Cubic CoCu3 from first principles

The starting structure is that of Cu3Al (Fm-3m), with Al replaced by Co.

Structure relaxed by PBE in a DFT program. Also run on that structure: r2SCAN. Relaxed separately: the machine-learned potential PET-OMat-S.

Computing times, on virtual CPUs of a shared Intel Xeon (Granite Rapids) server
Method | k-points | One run
PBE | 11×11×11 | 26 s on 2 CPUs
r2SCAN | 11×11×11 | 70 s on 1 CPU
PET-OMat-S | n/a | under 1 s on 1 CPU
One run is the wall time to compute the 4-atom cell from scratch, at fixed geometry with those k-points, plus any analysis of its bands, orbitals and charges, which differs between methods.

The density of states is a broadened average over interpolated bands, and can be 20% or more from the value at the Fermi level itself. The Fermi velocity is from interpolated bands, which at times puts it 10 to 20% too low. The spins were started parallel, and another order may lie lower.

{"space_group": "Fm-3m (No. 225)", "abc_angstrom": [5.737, 5.737, 5.737], "angles": [90, 90, 90], "sites": [["Co", "4a", 0, 0, 0], ["Cu", "4b", 0, 0, 0.5], ["Cu", "8c", 0.25, 0.25, 0.25]]}

Property | PBE | PET-OMat-S | r2SCAN
Formation energy (eV/atom) | 0.210 | 0.197 | n/a
Spin moment per atom (μB) | 0.39 | n/a | 0.49
Volume per atom (Å³) | 11.80 | 11.60 | n/a
Density of states at E_F (states/eV per atom) | 1.42 | n/a | 0.44
Mean Fermi velocity (10⁵ m/s) | 1.9 | n/a | 7.6

It has no band gap in PBE, and the states at the Fermi level are mainly Co d.

At 0 K, PET-OMat-S finds almost no stiffness against one strain. In PBE it is unstable against its elements.